Computed properties of Al8Te3Se3S2 (Pm)

Al8Te3Se3S2 was built from Ga8Te3Se3S2 (Pm; itself made from GaSe by substitution) by replacing Ga by Al.

Method
We optimised the atoms and lattice with plane-wave PBE+D3(BJ) in VASP, keeping the symmetry. We then ran the hybrid HSE06@PBE (GPAW) on the result. For comparison we relaxed it with the machine-learned potential PET-MAD-S 1.6+D3(BJ).

Computing times, on virtual CPUs of a shared server
Method | k-points | One run
PBE+D3(BJ) (VASP) | 4×6×2 | not given
HSE06@PBE (GPAW) | 2×4×1 | 97 s on 4 CPUs
PET-MAD-S 1.6+D3(BJ) | n/a | under 1 s on 1 CPU
One run is the wall time to compute the 16-atom cell from scratch, at fixed geometry with those k-points, plus any analysis of its bands, orbitals and charges, which differs between methods.

Spin-orbit coupling is left out of the properties listed below, though the crystal holds Te. The formation energy's elemental references include the S8 molecule.

Properties
Band gap (eV): PBE+D3(BJ) gives 0.93, HSE06@PBE gives 1.57
Formation energy (eV/atom): PBE+D3(BJ) gives −0.548, PET-MAD-S 1.6+D3(BJ) gives −0.699
Volume per atom (Å³): PBE+D3(BJ) gives 26.03, PET-MAD-S 1.6+D3(BJ) gives 26.58
Bulk modulus (GPa): PET-MAD-S 1.6+D3(BJ) gives 27

In PBE+D3(BJ) the gap is direct.

Stability
At 0 K, PET-MAD-S 1.6+D3(BJ) finds no imaginary vibration in a supercell of 64 atoms.

Structure
The crystal is monoclinic (Pm). Its primitive cell in fractional coordinates:
a, b, c = 6.569, 3.821, 16.606 Å; α, β, γ = 90°, 92°, 90°
S 0.1678 0.5 0.8618
S 0.6891 0 0.1309
Al 0.0093 0 0.9182
Al 0.0049 0 0.0723
Al 0.1722 0.5 0.5793
Al 0.1573 0.5 0.4252
Al 0.5011 0.5 0.9192
Al 0.5308 0.5 0.0733
Al 0.6525 0 0.5791
Al 0.6409 0 0.4254
Se 0.6635 0 0.8502
Se 0.3086 0 0.3558
Se 0.3334 0 0.6498
Te 0.1913 0.5 0.1564
Te 0.8074 0.5 0.3409
Te 0.8366 0.5 0.6622